Relaxed structures: Fe5Rh

In Fe5Rh, every Rh atom was replaced by Ru or Ir. Each began in the structure of Fe5Rh, and the atoms and the lattice relaxed within its symmetry.

Fe5Rh (C2/m), spin-polarized, relaxed in HSE06:
{"group": "C2/m", "cell": {"a": 9.521, "b": 2.89, "c": 5.907, "beta": 109.73}, "sites": [["Fe", "2a", 0, 0, 0], ["Fe", "4i", 0.1651, 0.5, 0.3294], ["Fe", "4i", 0.1684, 0.5, 0.8348], ["Rh", "2c", 0, 0, 0.5]]}

Fe5Ru (C2/m), spin-polarized, relaxed in PBEsol:
{"group": "C2/m", "cell": {"a": 9.006, "b": 2.828, "c": 5.713, "beta": 108.4}, "sites": [["Fe", "2a", 0, 0, 0], ["Fe", "4i", 0.1684, 0.5, 0.8403], ["Fe", "4i", 0.1703, 0.5, 0.3285], ["Ru", "2c", 0, 0, 0.5]]}

Fe5Ir (C2/m), spin-polarized, relaxed in r2SCAN:
{"group": "C2/m", "cell": {"a": 9.249, "b": 2.9, "c": 5.815, "beta": 108.45}, "sites": [["Fe", "2a", 0, 0, 0], ["Fe", "4i", 0.1683, 0.5, 0.8402], ["Fe", "4i", 0.1693, 0.5, 0.3282], ["Ir", "2c", 0, 0, 0.5]]}

Fe5Ir (C2/m), spin-polarized, relaxed in HSE06:
{"group": "C2/m", "cell": {"a": 9.544, "b": 2.894, "c": 5.905, "beta": 109.54}, "sites": [["Fe", "2a", 0, 0, 0], ["Fe", "4i", 0.1659, 0.5, 0.3285], ["Fe", "4i", 0.1687, 0.5, 0.8362], ["Ir", "2c", 0, 0, 0.5]]}
